Relaxed structures: NiTe2

In NiTe2, every Ni atom was replaced by Pd or Pt. Each began in the structure of NiTe2, and the atoms and the lattice relaxed within its symmetry.

NiTe2 (Pnnm), relaxed in optB86b-vdW (VASP):
{"group": "Pnnm", "cell": {"a": 5.349, "b": 6.471, "c": 3.924}, "sites": [["Ni", "2a", 0, 0, 0], ["Te", "4g", 0.2259, 0.3611, 0]]}

NiTe2 (Pnnm), relaxed in BEEF-vdW (VASP):
{"group": "Pnnm", "cell": {"a": 5.414, "b": 6.573, "c": 3.984}, "sites": [["Ni", "2a", 0, 0, 0], ["Te", "4g", 0.2239, 0.3649, 0]]}

NiTe2 (Pnnm), relaxed in HSE06 (our DFT code):
{"group": "Pnnm", "cell": {"a": 5.244, "b": 6.638, "c": 3.872}, "sites": [["Ni", "2a", 0, 0, 0], ["Te", "4g", 0.2228, 0.3697, 0]]}

NiTe2 (Pnnm), relaxed in optB88-vdW (CP2K):
{"group": "Pnnm", "cell": {"a": 5.479, "b": 6.619, "c": 3.976}, "sites": [["Ni", "2a", 0, 0, 0], ["Te", "4g", 0.226, 0.3627, 0]]}

PdTe2 (Pnnm), relaxed in optB88-vdW (CP2K):
{"group": "Pnnm", "cell": {"a": 5.651, "b": 6.899, "c": 4.206}, "sites": [["Pd", "2a", 0, 0, 0], ["Te", "4g", 0.2126, 0.3717, 0]]}

PtTe2 (Pnnm), relaxed in optB86b-vdW (VASP):
{"group": "Pnnm", "cell": {"a": 5.497, "b": 6.779, "c": 4.181}, "sites": [["Pt", "2a", 0, 0, 0], ["Te", "4g", 0.2304, 0.3605, 0]]}

PtTe2 (Pnnm), relaxed in BEEF-vdW (VASP):
{"group": "Pnnm", "cell": {"a": 5.586, "b": 6.893, "c": 4.215}, "sites": [["Pt", "2a", 0, 0, 0], ["Te", "4g", 0.2287, 0.3654, 0]]}

PtTe2 (Pnnm), relaxed in HISS (our DFT code):
{"group": "Pnnm", "cell": {"a": 5.563, "b": 6.6, "c": 4.148}, "sites": [["Pt", "2a", 0, 0, 0], ["Te", "4g", 0.2356, 0.362, 0]]}

PtTe2 (Pnnm), relaxed in optB88-vdW (CP2K):
{"group": "Pnnm", "cell": {"a": 5.736, "b": 6.864, "c": 4.201}, "sites": [["Pt", "2a", 0, 0, 0], ["Te", "4g", 0.2285, 0.3649, 0]]}

PdTe2 (Pnnm), held on the lattice of NiTe2, relaxed in r2SCAN (our DFT code):
{"group": "Pnnm", "cell": {"a": 5.358, "b": 6.49, "c": 3.928}, "sites": [["Pd", "2a", 0, 0, 0], ["Te", "4g", 0.2078, 0.3682, 0]]}

PdTe2 (Pnnm), held on the lattice of NiTe2, relaxed in PBEsol (our DFT code):
{"group": "Pnnm", "cell": {"a": 5.282, "b": 6.386, "c": 3.894}, "sites": [["Pd", "2a", 0, 0, 0], ["Te", "4g", 0.2129, 0.3649, 0]]}

PdTe2 (Pnnm), held on the lattice of NiTe2, relaxed in HSE06 (our DFT code):
{"group": "Pnnm", "cell": {"a": 5.234, "b": 6.714, "c": 3.861}, "sites": [["Pd", "2a", 0, 0, 0], ["Te", "4g", 0.2042, 0.3673, 0]]}

PdTe2 (Pnnm), held on the lattice of NiTe2, relaxed in optB88-vdW (CP2K):
{"group": "Pnnm", "cell": {"a": 5.478, "b": 6.619, "c": 3.976}, "sites": [["Pd", "2a", 0, 0, 0], ["Te", "4g", 0.2096, 0.3669, 0]]}
